Tetragonal HfTi2Al4 from first principles

The starting structure is a calculated one from the Alexandria database (agm002196315).

Method
Structure relaxed by r2SCAN in our DFT code. Relaxed separately: PBEsol (our DFT code).

Computing times, on virtual CPUs of a shared AMD EPYC server
Method | k-points | One run
r2SCAN (our DFT code) | 8×8×8 | 36 s on 1 CPU
PBEsol (our DFT code) | 8×8×8 | 23 s on 1 CPU
MS0 (VASP) | 8×8×8 | not given
r2SCAN+SOC (our DFT code) | 8×8×8 | 82 s on 1 CPU
HSE06 (our DFT code) | 7×7×7 | 39 s on 4 CPUs
PBEsol+DMFT (w2dynamics) | 8×8×8 | not given
One run is the wall time to compute the 7-atom cell from scratch, at fixed geometry with those k-points, plus any analysis of its bands, orbitals and charges, which differs between methods. DMFT's k-points and times are for primitive cells, which can have fewer atoms, and one run covers its bands and all the iterations of its loop.

The resistivity is only the part that phonons cause in a perfect, ordered crystal, by the Boltzmann equation with harmonic phonons and no thermal expansion. In tests, half of 74 compounds measured 1.1 to 2 times r2SCAN's value, or 1.2 to 2.1 times PBEsol's, in part from their defects. A quarter measured more, carbides often several times as much, and a few about a third less than was computed. Spin-orbit coupling is left out, and can matter with Hf: in tests with Ta, W, Re, Ir and Pt, leaving it out put the resistivity 4 to 36% low. The mean over directions is the inverse of the mean conductivity, and is near a polycrystal's value.

Properties
Property | r2SCAN | PBEsol
Formation energy (eV/atom) | −0.440 | −0.394
Volume per atom (Å³) | 16.94 | 16.72
Resistivity from phonons at 300 K (mean over directions), in μΩ cm | 29.8 | 31.6
Bulk modulus (GPa) | n/a | 119

It has no band gap in r2SCAN. It has none in HSE06 either. Dynamical mean-field theory (PBEsol+DMFT in w2dynamics; U = 3.7 eV and J = 0.57 eV on Ti d) describes the paramagnet at 600 K. Such results depend on U and J. The paramagnet is a Fermi liquid. It has a mass enhancement of 1.2 and no large unscreened d moment.

Stability
At 0 K, r2SCAN finds no imaginary vibration in a supercell of 56 atoms.

Structure
The crystal is tetragonal (I4/mmm). Its primitive cell in JSON:
{"lattice_angstrom": [[-3.3285, 3.3285, 2.6754], [3.3285, -3.3285, 2.6754], [3.3285, 3.3285, -2.6754]], "species": ["Al", "Al", "Al", "Al", "Ti", "Ti", "Hf"], "fractional": [[0.3046, 0.3046, 0.6093], [0.6954, 0.6954, 0.3907], [0.3046, 0.6954, 0.0], [0.6954, 0.3046, 0.0], [0.75, 0.25, 0.5], [0.25, 0.75, 0.5], [0.0, 0.0, 0.0]]}